Relaxed structures: Ir2CoAl

Films of Ir2CoAl with (11-20) faces were cut to different thicknesses. Each has the bulk's composition, and bare surfaces. The in-plane lattice was held at the bulk's, and all atoms relaxed.

Ir2CoAl (P3m1), spin-polarized, relaxed in r2SCAN (doubtful):
{"group": "P3m1", "cell": {"a": 2.729, "c": 8.349}, "sites": [["Al", "1a", 0, 0, 0.7456], ["Co", "1b", "1/3", "2/3", 0.5064], ["Ir", "1b", "1/3", "2/3", 0.987], ["Ir", "1c", "2/3", "1/3", 0.261]]}

The (11-20) surface of Ir2CoAl (P3m1), 4.1 Å film, spin-polarized, relaxed in PBEsol:
12
Lattice="8.2325 0 0 0 4.6944 0 0 0 15.7104" pbc="T T F"
Al 2.098 3.806 6.421
Ir 6.101 0.922 6.626
Ir 0.022 2.348 6.58
Co 4.122 2.326 6.756
Al 2.087 1.476 7.855
Ir 6.12 3.32 7.855
Co 3.975 4.608 7.855
Ir 0.18 4.653 7.855
Co 4.122 2.326 8.955
Ir 6.101 0.922 9.084
Ir 0.022 2.348 9.131
Al 2.098 3.806 9.29

The (11-20) surface of Ir2CoAl (P3m1), 4.1 Å film, spin-polarized, relaxed in r2SCAN (doubtful):
12
Lattice="8.3498 0 0 0 4.7272 0 0 0 15.7104" pbc="T T F"
Al 2.074 3.817 6.417
Ir 6.197 0.926 6.606
Ir 0.03 2.363 6.569
Co 4.172 2.354 6.728
Al 2.097 1.48 7.855
Ir 6.238 3.335 7.855
Ir 0.218 4.684 7.855
Co 4.075 4.672 7.855
Co 4.172 2.354 8.983
Ir 6.197 0.926 9.105
Ir 0.03 2.363 9.141
Al 2.074 3.817 9.293

The (11-20) surface of Ir2CoAl (P3m1), 5.4 Å film, spin-polarized, relaxed in PBEsol:
16
Lattice="8.2325 0 0 0 4.6944 0 0 0 17.0656" pbc="T T F"
Al 2.102 3.81 6.402
Ir 0.039 2.36 6.616
Ir 6.083 0.882 6.664
Co 4.102 2.347 6.809
Al 2.106 1.485 7.767
Ir 6.106 3.239 7.789
Ir 0.113 4.685 7.752
Co 4.046 4.664 7.827
Co 4.046 2.316 9.239
Ir 6.106 0.892 9.277
Ir 0.113 2.338 9.313
Al 2.106 3.832 9.298
Co 4.102 0 10.256
Ir 0.039 0.013 10.449
Ir 6.083 3.229 10.402
Al 2.102 1.463 10.663

The (11-20) surface of Ir2CoAl (P3m1), 5.4 Å film, spin-polarized, relaxed in r2SCAN (doubtful):
16
Lattice="8.3498 0 0 0 4.7272 0 0 0 17.0656" pbc="T T F"
Al 2.068 3.825 6.391
Ir 0.055 2.356 6.585
Ir 6.177 0.953 6.767
Co 4.126 2.361 6.859
Ir 6.233 3.309 7.66
Al 2.117 1.474 7.774
Ir 0.175 4.692 7.798
Co 4.098 4.666 7.779
Ir 0.175 2.329 9.268
Co 4.098 2.303 9.287
Al 2.117 3.837 9.292
Ir 6.233 0.945 9.405
Co 4.126 4.725 10.207
Ir 6.177 3.316 10.299
Ir 0.055 4.72 10.48
Al 2.068 1.462 10.674

The (11-20) surface of Ir2CoAl (P3m1), 6.8 Å film, spin-polarized, relaxed in PBEsol:
20
Lattice="8.2325 0 0 0 4.6944 0 0 0 18.4208" pbc="T T F"
Al 2.1 3.806 6.388
Ir 8.228 2.38 6.586
Ir 6.102 0.879 6.66
Co 4.102 2.353 6.815
Al 2.094 1.498 7.726
Ir 6.091 3.233 7.833
Ir 0.142 4.679 7.819
Co 4.025 4.682 7.86
Ir 6.07 0.787 9.21
Co 4.096 2.309 9.21
Ir 0.113 2.355 9.21
Al 2.161 3.865 9.21
Ir 6.091 3.233 10.587
Ir 0.142 4.679 10.602
Co 4.025 4.682 10.561
Al 2.094 1.498 10.694
Co 4.102 2.353 11.606
Ir 6.102 0.879 11.761
Ir 8.228 2.38 11.835
Al 2.1 3.806 12.033

The (11-20) surface of Ir2CoAl (P3m1), 6.8 Å film, spin-polarized, relaxed in r2SCAN (doubtful):
20
Lattice="8.3498 0 0 0 4.7272 0 0 0 18.4208" pbc="T T F"
Al 2.057 3.817 6.386
Ir 8.338 2.396 6.586
Ir 6.204 0.891 6.655
Co 4.16 2.385 6.813
Al 2.092 1.502 7.714
Ir 6.202 3.261 7.838
Ir 0.173 4.704 7.824
Co 4.114 4.719 7.868
Ir 6.177 0.799 9.21
Co 4.147 2.319 9.21
Ir 0.145 2.375 9.21
Al 2.176 3.885 9.21
Ir 6.202 3.261 10.582
Ir 0.173 4.704 10.597
Co 4.114 4.719 10.553
Al 2.092 1.502 10.706
Co 4.16 2.385 11.607
Ir 6.204 0.891 11.766
Ir 8.338 2.396 11.835
Al 2.057 3.817 12.035

The (11-20) surface of Ir2CoAl (P3m1), 8.1 Å film, spin-polarized, relaxed in PBEsol:
24
Lattice="8.2325 0 0 0 4.6944 0 0 0 19.776" pbc="T T F"
Al 2.086 3.796 6.371
Ir 8.192 2.378 6.602
Ir 6.096 0.874 6.653
Co 4.121 2.36 6.831
Al 2.093 1.494 7.676
Ir 0.133 4.675 7.826
Ir 6.084 3.244 7.903
Co 4.018 4.69 7.866
Ir 6.075 0.81 9.213
Ir 0.147 2.35 9.222
Co 4.069 2.316 9.247
Al 2.164 3.873 9.199
Co 4.069 4.663 10.529
Ir 0.147 0.003 10.554
Al 2.164 1.526 10.577
Ir 6.075 3.157 10.563
Ir 6.084 0.897 11.872
Ir 0.133 2.327 11.95
Co 4.018 2.343 11.91
Al 2.093 3.841 12.1
Co 4.121 0.013 12.945
Ir 6.096 3.221 13.123
Ir 8.192 0.031 13.174
Al 2.086 1.449 13.405

The (11-20) surface of Ir2CoAl (P3m1), 8.1 Å film, spin-polarized, relaxed in r2SCAN (doubtful):
24
Lattice="8.3498 0 0 0 4.7272 0 0 0 19.776" pbc="T T F"
Al 2.025 3.804 6.349
Ir 8.296 2.385 6.594
Ir 6.188 0.888 6.657
Co 4.156 2.417 6.843
Al 2.081 1.491 7.656
Ir 0.154 4.689 7.818
Co 4.116 0.024 7.876
Ir 6.205 3.274 7.892
Ir 6.188 0.819 9.228
Ir 0.191 2.357 9.223
Al 2.175 3.888 9.194
Co 4.151 2.326 9.261
Ir 6.188 3.183 10.548
Co 4.151 4.69 10.515
Al 2.175 1.524 10.582
Ir 0.191 4.721 10.552
Ir 6.205 0.91 11.884
Co 4.116 2.387 11.9
Ir 0.154 2.326 11.957
Al 2.081 3.855 12.12
Co 4.156 0.054 12.933
Ir 6.188 3.252 13.119
Ir 8.296 0.021 13.181
Al 2.025 1.44 13.427
